Relaxed structures: Ta2O5

The amount of Y in Ta2O5 was varied, by putting it in place of one Ta atom in cells of 28 and 14 atoms. In each cell the atoms and the lattice relaxed.

Y substituting for Ta in Ta2O5 (Pmmn), 12.5% Y, spin-polarized, relaxed in r2SCAN:
28
Lattice="-3.803 0.1277 -3.8603 3.8281 -0.172 -3.8849 0.5144 -13.338 -0.0752" pbc="T T T"
O 0.607 -11.331 -5.934
O -0.73 -8.075 -5.908
O 1.718 -4.632 -5.819
O -0.053 -2.128 -5.825
O 2.505 -11.708 -4.014
Ta 0.601 -11.546 -4.022
Ta -3.218 -11.368 -4.018
O -1.275 -10.857 -3.958
O 1.787 -6.675 -3.983
O -0.218 -0.104 -3.977
O 1.025 -9.437 -3.854
Y -1.232 -8.534 -3.898
Ta 1.741 -4.8 -3.899
Ta -2.097 -4.742 -3.868
O 3.658 -4.354 -3.911
O -0.161 -4.233 -3.865
O 1.819 -2.526 -3.871
O -1.999 -2.43 -3.91
Ta 3.778 -2.109 -3.891
Ta -0.1 -1.974 -3.888
Ta 2.597 -8.436 -3.794
O -2.196 -6.545 -3.75
O -3.585 0.038 -3.819
O 0.622 -11.51 -2.064
O 1.727 -4.749 -1.958
O -0.1 -2.012 -1.955
O -0.621 -7.919 -1.796
O 0.372 -9.4 -0.226

Y substituting for Ta in Ta2O5 (Pmmn), 12.5% Y, spin-polarized, relaxed in PBEsol:
28
Lattice="-3.8154 0.1166 -3.8607 3.8363 -0.1582 -3.8811 0.4725 -13.333 -0.0704" pbc="T T T"
O 0.561 -11.339 -5.929
O -0.805 -8.127 -5.918
O 1.734 -4.65 -5.811
O -0.049 -2.09 -5.825
O 2.457 -11.655 -4.001
Ta 0.545 -11.529 -4.004
Ta -3.283 -11.383 -4
O -1.341 -10.88 -3.964
O -0.198 -0.095 -3.954
O 0.921 -9.426 -3.877
Y -1.283 -8.55 -3.881
O 1.8 -6.645 -3.948
Ta 1.759 -4.755 -3.884
Ta -2.081 -4.716 -3.863
O 3.683 -4.322 -3.901
O -0.15 -4.202 -3.868
O 1.831 -2.536 -3.875
O -1.996 -2.428 -3.9
Ta 3.789 -2.11 -3.902
Ta -0.094 -1.978 -3.898
Ta 2.511 -8.439 -3.824
O -2.153 -6.529 -3.778
O -3.626 0.027 -3.843
O 0.565 -11.46 -2.056
O 1.739 -4.726 -1.952
O -0.083 -2.007 -1.957
O -0.719 -8.05 -1.79
O 0.334 -9.393 -0.162

Y substituting for Ta in Ta2O5 (Pmmn), 25% Y, relaxed in r2SCAN:
14
Lattice="-3.9173 0 0 0 -0.1106 -3.8738 0 -13.2627 -0.3729" pbc="T T T"
Ta 0 -11.455 -4.179
Ta 0 -2.034 -3.862
O 0 -0.215 -3.861
O -1.959 -6.681 -3.81
O -1.959 -2.614 -3.774
O 0 -4.308 -3.709
Ta -1.959 -4.676 -3.589
O -1.959 -7.671 -2.776
O 0 -11.493 -2.323
O 0 -2.161 -1.869
O -1.959 -4.86 -1.748
Y -1.959 -8.648 -0.87
O 0 -9.348 -0.475
O -1.959 -11.038 -0.444

Y substituting for Ta in Ta2O5 (Pmmn), 25% Y, relaxed in PBEsol:
14
Lattice="-3.9192 0 0 0 -0.1235 -3.8607 0 -13.2475 -0.4164" pbc="T T T"
O 0 -0.225 -3.851
O -1.96 -6.687 -3.797
O -1.96 -2.621 -3.763
Ta 0 -2.045 -3.818
O 0 -4.317 -3.702
Ta -1.96 -4.678 -3.607
O -1.96 -7.679 -2.775
O 0 -11.503 -2.377
O 0 -2.173 -1.859
O -1.96 -4.875 -1.747
Y -1.96 -8.631 -0.87
O -1.96 -11.01 -0.505
O 0 -9.33 -0.53
Ta 0 -11.323 -0.389

Y substituting for Ta in Ta2O5 (Pmmn), 25% Y, relaxed in HISS:
14
Lattice="-3.904 0 0 0 -0.1223 -3.8494 0 -13.2247 -0.4119" pbc="T T T"
O -1.952 -6.675 -3.756
O -1.952 -2.627 -3.758
Ta 0 -2.043 -3.826
O 0 -0.235 -3.846
O 0 -4.299 -3.689
Ta -1.952 -4.677 -3.583
O -1.952 -7.645 -2.759
O 0 -11.467 -2.374
O 0 -2.152 -1.861
O -1.952 -4.834 -1.745
Y -1.952 -8.62 -0.858
O -1.952 -11.005 -0.494
O 0 -9.336 -0.539
Ta 0 -11.325 -0.385
